Relaxed structures: Ru11Pt

The amount of Fe in Ru11Pt was varied, by putting it in place of one Ru atom (site 1 of 7) in cells of 24 and 12 atoms. In each cell the atoms and the lattice relaxed.

Fe substituting for Ru (site 1 of 7) in Ru11Pt (Pmm2), 4.55% Fe, spin-polarized, relaxed in PBE:
24
Lattice="-2.7215 -0.0006 -4.7184 2.7215 -0.0006 -4.7184 0 -12.9254 -0.0015" pbc="T T T"
Ru 0.001 -8.604 -7.865
Ru 0.014 -4.309 -7.871
Pt 0.007 -0.02 -7.87
Ru 0.001 -10.739 -6.288
Ru 0.001 -6.461 -6.289
Ru 0.001 -2.193 -6.277
Ru -1.361 -8.611 -5.506
Ru 1.361 -8.609 -5.508
Ru -1.361 -4.299 -5.485
Ru 1.361 -4.302 -5.506
Ru -1.361 -0.009 -5.499
Ru 1.361 -0.012 -5.503
Fe -1.361 -2.226 -3.954
Ru -1.361 -10.708 -3.939
Ru 1.361 -10.705 -3.938
Ru -1.361 -6.459 -3.935
Ru 1.361 -6.458 -3.935
Ru 1.361 -2.22 -3.943
Ru -0.014 -4.309 -3.153
Pt -0.007 -0.02 -3.151
Ru -0.001 -8.603 -3.146
Ru -0.001 -10.738 -1.569
Ru -0.001 -6.46 -1.571
Ru -0.001 -2.193 -1.558

Fe substituting for Ru (site 1 of 7) in Ru11Pt (Pmm2), 9.09% Fe, spin-polarized, relaxed in PBE:
12
Lattice="-2.7174 0 0 0 0.0025 -4.709 0 -12.8942 0.0067" pbc="T T T"
Fe -1.359 -2.206 -3.952
Ru -1.359 -10.686 -3.926
Ru -1.359 -6.43 -3.919
Pt 0 -0.047 -3.158
Ru 0 -8.581 -3.134
Ru 0 -4.282 -3.149
Ru 0 -10.721 -1.564
Ru 0 -6.439 -1.558
Ru 0 -2.187 -1.541
Ru -1.359 -8.586 -0.782
Ru -1.359 -4.273 -0.754
Ru -1.359 -0.018 -0.784
